Relaxed structures: Co5Ir

Biaxial strain was applied to Co5Ir in the (001) plane. Positive strain is tensile. The atoms and the rest of the lattice relaxed, so that the only stress is the imposed one.

Co5Ir (P4/mmm), -0.5% biaxial strain in the (001) plane, spin-polarized, relaxed in PBEsol (VASP):
{"group": "P4/mmm", "cell": {"a": 2.536, "c": 10.295}, "sites": [["Co", "1a", 0, 0, 0], ["Co", "2g", 0, 0, 0.3208], ["Co", "2h", 0.5, 0.5, 0.1603], ["Ir", "1d", 0.5, 0.5, 0.5]]}

Co5Ir (P4/mmm), -1% biaxial strain in the (001) plane, spin-polarized, relaxed in PBEsol (VASP):
{"group": "P4/mmm", "cell": {"a": 2.524, "c": 10.365}, "sites": [["Co", "1a", 0, 0, 0], ["Co", "2g", 0, 0, 0.321], ["Co", "2h", 0.5, 0.5, 0.1604], ["Ir", "1d", 0.5, 0.5, 0.5]]}

Co5Ir (P4/mmm), -1.5% biaxial strain in the (001) plane, spin-polarized, relaxed in PBEsol (VASP):
{"group": "P4/mmm", "cell": {"a": 2.511, "c": 10.437}, "sites": [["Co", "1a", 0, 0, 0], ["Co", "2g", 0, 0, 0.3212], ["Co", "2h", 0.5, 0.5, 0.1605], ["Ir", "1d", 0.5, 0.5, 0.5]]}

Co5Ir (P4/mmm), -1.5% biaxial strain in the (001) plane, other dimensions held, spin-polarized, relaxed in PBEsol (VASP):
{"group": "P4/mmm", "cell": {"a": 2.511, "c": 10.227}, "sites": [["Co", "1a", 0, 0, 0], ["Co", "2g", 0, 0, 0.3206], ["Co", "2h", 0.5, 0.5, 0.1602], ["Ir", "1d", 0.5, 0.5, 0.5]]}
